Relaxed structures: CdHgTe2

In CdHgTe2, every Cd atom was replaced by Mg or Zn. Each began in the structure of CdHgTe2, and the atoms and the lattice relaxed within its symmetry.

CdHgTe2 (P3m1), relaxed in r2SCAN (our DFT code):
{"group": "P3m1", "cell": {"a": 4.638, "c": 7.603}, "sites": [["Cd", "1b", "1/3", "2/3", 0.4987], ["Hg", "1a", 0, 0, 0.0002], ["Te", "1a", 0, 0, 0.3753], ["Te", "1b", "1/3", "2/3", 0.8737]]}

CdHgTe2 (P3m1), relaxed in HSE06 (our DFT code):
{"group": "P3m1", "cell": {"a": 4.638, "c": 7.595}, "sites": [["Cd", "1b", "1/3", "2/3", 0.4989], ["Hg", "1a", 0, 0, 0], ["Te", "1a", 0, 0, 0.3745], ["Te", "1b", "1/3", "2/3", 0.8745]]}

CdHgTe2 (P3m1), relaxed in B1WC (VASP):
{"group": "P3m1", "cell": {"a": 4.581, "c": 7.484}, "sites": [["Cd", "1b", "1/3", "2/3", 0.4987], ["Hg", "1a", 0, 0, 0.9997], ["Te", "1a", 0, 0, 0.3752], ["Te", "1b", "1/3", "2/3", 0.8744]]}

CdHgTe2 (P3m1), relaxed in rev-vdW-DF2 (CP2K):
{"group": "P3m1", "cell": {"a": 4.692, "c": 7.71}, "sites": [["Cd", "1b", "1/3", "2/3", 0.4991], ["Hg", "1a", 0, 0, 0.0008], ["Te", "1a", 0, 0, 0.3753], ["Te", "1b", "1/3", "2/3", 0.8727]]}

MgHgTe2 (P3m1), relaxed in r2SCAN (our DFT code):
{"group": "P3m1", "cell": {"a": 4.616, "c": 7.516}, "sites": [["Hg", "1a", 0, 0, 0.0017], ["Mg", "1b", "1/3", "2/3", 0.4951], ["Te", "1a", 0, 0, 0.3811], ["Te", "1b", "1/3", "2/3", 0.8701]]}

MgHgTe2 (P3m1), relaxed in B1WC (VASP):
{"group": "P3m1", "cell": {"a": 4.574, "c": 7.415}, "sites": [["Hg", "1a", 0, 0, 0.0007], ["Mg", "1b", "1/3", "2/3", 0.4951], ["Te", "1a", 0, 0, 0.38], ["Te", "1b", "1/3", "2/3", 0.872]]}

MgHgTe2 (P3m1), relaxed in rev-vdW-DF2 (CP2K):
{"group": "P3m1", "cell": {"a": 4.669, "c": 7.619}, "sites": [["Hg", "1a", 0, 0, 0.002], ["Mg", "1b", "1/3", "2/3", 0.4949], ["Te", "1a", 0, 0, 0.3814], ["Te", "1b", "1/3", "2/3", 0.8696]]}

ZnHgTe2 (P3m1), relaxed in r2SCAN (our DFT code):
{"group": "P3m1", "cell": {"a": 4.467, "c": 7.39}, "sites": [["Hg", "1a", 0, 0, 0.007], ["Te", "1a", 0, 0, 0.388], ["Te", "1b", "1/3", "2/3", 0.8559], ["Zn", "1b", "1/3", "2/3", 0.497]]}

ZnHgTe2 (P3m1), relaxed in rev-vdW-DF2 (CP2K):
{"group": "P3m1", "cell": {"a": 4.523, "c": 7.5}, "sites": [["Hg", "1a", 0, 0, 0.0077], ["Te", "1a", 0, 0, 0.3888], ["Te", "1b", "1/3", "2/3", 0.8551], ["Zn", "1b", "1/3", "2/3", 0.4963]]}

MgHgTe2 (P3m1), held on the lattice of CdHgTe2, relaxed in r2SCAN (our DFT code):
{"group": "P3m1", "cell": {"a": 4.638, "c": 7.603}, "sites": [["Hg", "1a", 0, 0, 0.0021], ["Mg", "1b", "1/3", "2/3", 0.4958], ["Te", "1a", 0, 0, 0.38], ["Te", "1b", "1/3", "2/3", 0.87]]}

MgHgTe2 (P3m1), held on the lattice of CdHgTe2, relaxed in PBEsol (our DFT code):
{"group": "P3m1", "cell": {"a": 4.592, "c": 7.526}, "sites": [["Hg", "1a", 0, 0, 0.0015], ["Mg", "1b", "1/3", "2/3", 0.4963], ["Te", "1a", 0, 0, 0.3784], ["Te", "1b", "1/3", "2/3", 0.8717]]}

MgHgTe2 (P3m1), held on the lattice of CdHgTe2, relaxed in HSE06 (our DFT code):
{"group": "P3m1", "cell": {"a": 4.638, "c": 7.595}, "sites": [["Hg", "1a", 0, 0, 0.0016], ["Mg", "1b", "1/3", "2/3", 0.4963], ["Te", "1a", 0, 0, 0.3791], ["Te", "1b", "1/3", "2/3", 0.871]]}

MgHgTe2 (P3m1), held on the lattice of CdHgTe2, relaxed in B1WC (VASP):
{"group": "P3m1", "cell": {"a": 4.581, "c": 7.484}, "sites": [["Hg", "1a", 0, 0, 0.0013], ["Mg", "1b", "1/3", "2/3", 0.496], ["Te", "1a", 0, 0, 0.3787], ["Te", "1b", "1/3", "2/3", 0.8718]]}
